Relaxed structures: LaScO3

Biaxial strain was applied to LaScO3 in the (100) plane. Positive strain is tensile. Indices refer to the conventional cell of the ordered crystal (C2/m). The atoms and the rest of the lattice relaxed, so that the only stress is the imposed one.

LaScO3 (C2/m), relaxed in r2SCAN (VASP):
{"group": "C2/m", "cell": {"a": 13.573, "b": 3.892, "c": 6.189, "beta": 94.06}, "sites": [["La", "4i", 0.1374, 0, 0.3847], ["O", "4i", 0.0461, 0, 0.7136], ["O", "4i", 0.0892, 0.5, 0.1447], ["O", "4i", 0.1844, 0.5, 0.6156], ["Sc", "4i", 0.0714, 0.5, 0.8214]]}

LaScO3 (C2/m), -0.5% biaxial strain in the (100) plane, relaxed in r2SCAN (VASP):
{"group": "C2/m", "cell": {"a": 13.635, "b": 3.872, "c": 6.158, "beta": 93.99}, "sites": [["La", "4i", 0.1377, 0, 0.3841], ["O", "4i", 0.0459, 0, 0.7127], ["O", "4i", 0.0891, 0.5, 0.1452], ["O", "4i", 0.1849, 0.5, 0.6172], ["Sc", "4i", 0.0714, 0.5, 0.821]]}

LaScO3 (C2/m), -0.5% biaxial strain in the (100) plane, relaxed in PBEsol (Quantum ESPRESSO):
{"group": "C2/m", "cell": {"a": 13.535, "b": 3.844, "c": 6.117, "beta": 93.89}, "sites": [["La", "4i", 0.1375, 0, 0.3843], ["O", "4i", 0.0458, 0, 0.712], ["O", "4i", 0.0887, 0.5, 0.1448], ["O", "4i", 0.1845, 0.5, 0.6159], ["Sc", "4i", 0.0711, 0.5, 0.8207]]}

LaScO3 (C2/m), -1% biaxial strain in the (100) plane, relaxed in r2SCAN (VASP):
{"group": "C2/m", "cell": {"a": 13.698, "b": 3.853, "c": 6.127, "beta": 93.91}, "sites": [["La", "4i", 0.138, 0, 0.3834], ["O", "4i", 0.0457, 0, 0.7116], ["O", "4i", 0.0889, 0.5, 0.1456], ["O", "4i", 0.1853, 0.5, 0.6188], ["Sc", "4i", 0.0714, 0.5, 0.8205]]}

LaScO3 (C2/m), -1% biaxial strain in the (100) plane, relaxed in PBEsol (Quantum ESPRESSO):
{"group": "C2/m", "cell": {"a": 13.597, "b": 3.824, "c": 6.086, "beta": 93.8}, "sites": [["La", "4i", 0.1378, 0, 0.3835], ["O", "4i", 0.0455, 0, 0.711], ["O", "4i", 0.0886, 0.5, 0.1451], ["O", "4i", 0.185, 0.5, 0.6175], ["Sc", "4i", 0.071, 0.5, 0.8202]]}

LaScO3 (C2/m), -1.5% biaxial strain in the (100) plane, relaxed in r2SCAN (VASP):
{"group": "C2/m", "cell": {"a": 13.763, "b": 3.833, "c": 6.096, "beta": 93.81}, "sites": [["La", "4i", 0.1384, 0, 0.3827], ["O", "4i", 0.0454, 0, 0.7106], ["O", "4i", 0.0888, 0.5, 0.1461], ["O", "4i", 0.1858, 0.5, 0.6205], ["Sc", "4i", 0.0713, 0.5, 0.82]]}

LaScO3 (C2/m), -1.5% biaxial strain in the (100) plane, relaxed in PBEsol (Quantum ESPRESSO):
{"group": "C2/m", "cell": {"a": 13.663, "b": 3.805, "c": 6.055, "beta": 93.7}, "sites": [["La", "4i", 0.1382, 0, 0.3827], ["O", "4i", 0.0453, 0, 0.7099], ["O", "4i", 0.0885, 0.5, 0.1454], ["O", "4i", 0.1855, 0.5, 0.619], ["Sc", "4i", 0.071, 0.5, 0.8196]]}

LaScO3 (C2/m), -1.5% biaxial strain in the (100) plane, other dimensions held, relaxed in r2SCAN (VASP):
{"group": "C2/m", "cell": {"a": 13.573, "b": 3.833, "c": 6.096, "beta": 94.01}, "sites": [["La", "4i", 0.138, 0, 0.3825], ["O", "4i", 0.0458, 0, 0.7126], ["O", "4i", 0.0897, 0.5, 0.1465], ["O", "4i", 0.186, 0.5, 0.6201], ["Sc", "4i", 0.0719, 0.5, 0.8211]]}

LaScO3 (C2/m), -1.5% biaxial strain in the (100) plane, other dimensions held, relaxed in PBEsol (Quantum ESPRESSO):
{"group": "C2/m", "cell": {"a": 13.475, "b": 3.805, "c": 6.055, "beta": 93.9}, "sites": [["La", "4i", 0.1378, 0, 0.3826], ["O", "4i", 0.0456, 0, 0.7119], ["O", "4i", 0.0893, 0.5, 0.1459], ["O", "4i", 0.1856, 0.5, 0.6187], ["Sc", "4i", 0.0716, 0.5, 0.8207]]}
